Relaxed structures: MoPd3

Films of MoPd3 were cut with (10-10) or (11-20) faces. Each has the bulk's composition, and bare surfaces. Indices refer to the conventional cell of the ordered crystal (R-3m). On the cubic axes of the simpler crystal in which Mo and Pd aren't told apart, (10-10) is of the type {211} and (11-20) is of the type {110}. The in-plane lattice was held at the bulk's, and all atoms relaxed.

The (10-10) surface of MoPd3 (R-3m), 7.9 Å film, relaxed in r2SCAN:
40
Lattice="27.1394 0 0 0 2.7656 0 0 0 20.1381" pbc="T T F"
Pd 15.99 1.383 6.38
Pd 22.743 1.383 6.606
Pd 2.072 1.383 6.656
Mo 9.026 1.383 6.737
Pd 11.236 0 7.275
Mo 18.052 0 7.308
Pd 25.04 0 7.343
Pd 4.447 0 7.42
Pd 6.778 1.383 7.943
Pd 13.571 1.383 7.906
Pd 20.294 1.383 7.912
Mo 0.047 1.383 8.101
Pd 15.874 0 8.713
Mo 9.048 0 8.856
Pd 22.621 0 8.905
Pd 2.209 0 9.04
Mo 18.148 1.383 9.607
Pd 11.268 1.383 9.704
Pd 24.929 1.383 9.723
Pd 4.527 1.383 9.815
Pd 13.566 0 10.323
Pd 6.825 0 10.434
Pd 20.303 0 10.415
Mo 27.085 0 10.531
Pd 15.884 1.383 11.098
Pd 22.611 1.383 11.233
Mo 9.045 1.383 11.282
Pd 2.219 1.383 11.425
Mo 18.045 0 12.037
Pd 4.522 0 12.232
Pd 11.315 0 12.195
Pd 24.938 0 12.226
Pd 13.646 1.383 12.718
Mo 0.041 1.383 12.83
Pd 20.193 1.383 12.795
Pd 6.857 1.383 12.863
Mo 9.067 0 13.401
Pd 16.02 0 13.482
Pd 22.49 0 13.532
Pd 2.103 0 13.758

The (10-10) surface of MoPd3 (R-3m), 7.9 Å film, relaxed in PBEsol:
40
Lattice="26.8998 0 0 0 2.7474 0 0 0 20.1381" pbc="T T F"
Pd 15.837 1.374 6.419
Pd 22.532 1.374 6.63
Pd 2.084 1.374 6.686
Mo 8.951 1.374 6.724
Pd 11.143 0 7.3
Mo 17.902 0 7.313
Pd 4.417 0 7.444
Pd 24.798 0 7.369
Pd 13.451 1.374 7.93
Pd 20.124 1.374 7.932
Pd 6.723 1.374 7.964
Mo 0.042 1.374 8.108
Pd 15.734 0 8.729
Mo 8.969 0 8.854
Pd 22.423 0 8.913
Pd 2.193 0 9.044
Mo 17.977 1.374 9.606
Pd 11.168 1.374 9.705
Pd 24.71 1.374 9.731
Pd 4.487 1.374 9.815
Pd 13.446 0 10.323
Pd 6.765 0 10.433
Pd 20.123 0 10.407
Mo 26.856 0 10.532
Pd 15.741 1.374 11.094
Pd 22.41 1.374 11.225
Mo 8.964 1.374 11.284
Pd 2.199 1.374 11.409
Mo 17.891 0 12.03
Pd 4.482 0 12.208
Pd 11.21 0 12.174
Pd 24.709 0 12.206
Pd 13.517 1.374 12.694
Mo 0.031 1.374 12.825
Pd 6.79 1.374 12.838
Pd 20.035 1.374 12.769
Mo 8.982 0 13.414
Pd 15.849 0 13.452
Pd 22.301 0 13.508
Pd 2.097 0 13.719

The (11-20) surface of MoPd3 (R-3m), 11.0 Å film, relaxed in r2SCAN:
32
Lattice="9.1863 0.0036 0 -0.8344 4.7169 0 0 0 22.6161" pbc="T T F"
Pd 1.976 1.212 6.508
Pd 6.376 3.508 6.508
Pd 4.593 0.002 6.569
Mo -0.417 2.358 6.859
Mo 0 0 7.85
Pd 6.698 1.165 7.786
Pd 4.176 2.36 7.822
Pd 1.654 3.556 7.786
Pd 2.068 1.196 9.222
Pd 6.283 3.524 9.222
Pd 4.593 0.002 9.256
Mo -0.417 2.358 9.277
Mo 0 0 10.428
Pd 6.761 1.172 10.64
Pd 4.176 2.36 10.638
Pd 1.591 3.548 10.64
Pd 4.593 0.002 11.978
Pd 2.008 1.19 11.976
Pd 6.344 3.53 11.976
Mo -0.417 2.358 12.188
Mo 0 0 13.339
Pd 6.701 1.166 13.394
Pd 4.176 2.36 13.36
Pd 1.651 3.554 13.394
Pd 4.593 0.002 14.794
Pd 2.071 1.197 14.831
Mo -0.417 2.358 14.766
Pd 6.281 3.523 14.831
Mo 0 0 15.757
Pd 4.176 2.36 16.047
Pd 6.793 1.15 16.108
Pd 1.558 3.571 16.108

The (11-20) surface of MoPd3 (R-3m), 11.0 Å film, relaxed in PBEsol:
32
Lattice="9.1058 0 0 -0.829 4.686 0 0 0 22.6161" pbc="T T F"
Pd 4.553 0 6.61
Pd 1.974 1.193 6.553
Pd 6.303 3.493 6.553
Mo -0.414 2.343 6.846
Pd 6.64 1.165 7.816
Pd 1.637 3.521 7.816
Mo 0 0 7.86
Pd 4.138 2.343 7.856
Pd 2.045 1.178 9.245
Pd 6.232 3.508 9.245
Pd 4.553 0 9.272
Mo -0.414 2.343 9.281
Mo 0 0 10.486
Pd 6.686 1.167 10.638
Pd 4.138 2.343 10.639
Pd 1.591 3.519 10.638
Pd 4.553 0 11.977
Pd 2.005 1.176 11.978
Pd 6.272 3.51 11.978
Mo -0.414 2.343 12.13
Mo 0 0 13.335
Pd 4.138 2.343 13.344
Pd 6.647 1.165 13.371
Pd 1.63 3.521 13.371
Pd 4.553 0 14.76
Pd 2.052 1.178 14.8
Mo -0.414 2.343 14.757
Pd 6.225 3.508 14.8
Mo 0 0 15.77
Pd 4.138 2.343 16.006
Pd 6.717 1.15 16.063
Pd 1.56 3.536 16.063
